Computed properties of NaAgF6 (R-3m)

NaAgF6 was modelled from KAgF6 (R-3m) by replacing K by Na.

How was it computed?
We optimised the atoms and lattice with plane-wave PBEsol in GPAW, keeping the symmetry. For comparison we relaxed it with the hybrid HSE06 (VASP) and the machine-learned potential PET-MAD-S 1.6.

Computing times, on virtual CPUs of a shared AMD EPYC server
Method | k-points | One run
PBEsol (GPAW) | 5×5×5 | 44 s on 2 CPUs
r2SCAN (VASP) | 5×5×5 | not given
PBEsol0 (VASP) | 3×3×3 | not given
HSE06 (VASP) | 3×3×3 | not given
PET-MAD-S 1.6 | n/a | under 1 s on 1 CPU
One run is the wall time to compute the 8-atom cell from scratch, at fixed geometry with those k-points, plus any analysis of its bands, orbitals and charges, which differs between methods. Semilocal runs correct the energies, forces and stresses of PBEsol0 (VASP) and HSE06 (VASP) for a coarse k-mesh, and a single run's time leaves them out.

A machine-learned potential finds that this structure, once disturbed, distorts and gains at least 19 meV per atom. The HSE06 k-mesh is coarse, which can put its gap about 0.05 eV off.

What does the calculation predict?
Property | Method and value
Band gap (eV) | PBEsol gives 1.27, HSE06 gives 3.41
Formation energy (eV/atom) | PBEsol gives −1.283, HSE06 gives −1.153, PET-MAD-S 1.6 gives −1.372
Volume per atom (Å³) | PBEsol gives 13.56, HSE06 gives 14.15, PET-MAD-S 1.6 gives 13.05
Harmonic-mean electron mass (m_e) | PBEsol gives 1.058, HSE06 gives 1.140
Highest TO phonon at Γ (cm⁻¹) | PBEsol gives 612, PET-MAD-S 1.6 gives 598

In PBEsol the gap is indirect; the valence edge is mainly F p; the conduction edge is mainly Ag d and F p. In VASP, PBEsol gives a band gap of 1.12 eV. LMBJ in the program VASP has no result, as it failed a test of convergence.

What is known of its stability?
At 0 K, PBEsol finds it unstable against strain.

Where are the atoms?
data_NaAgF6
_symmetry_space_group_name_H-M 'R-3m'
_symmetry_Int_Tables_number 166
_cell_length_a 7.552
_cell_length_b 7.552
_cell_length_c 6.589
_cell_angle_alpha 90
_cell_angle_beta 90
_cell_angle_gamma 120
loop_
_atom_site_label
_atom_site_fract_x
_atom_site_fract_y
_atom_site_fract_z
F1 0.2285 0.1142 0.3239
Na1 0 0 0
Ag1 0 0 0.5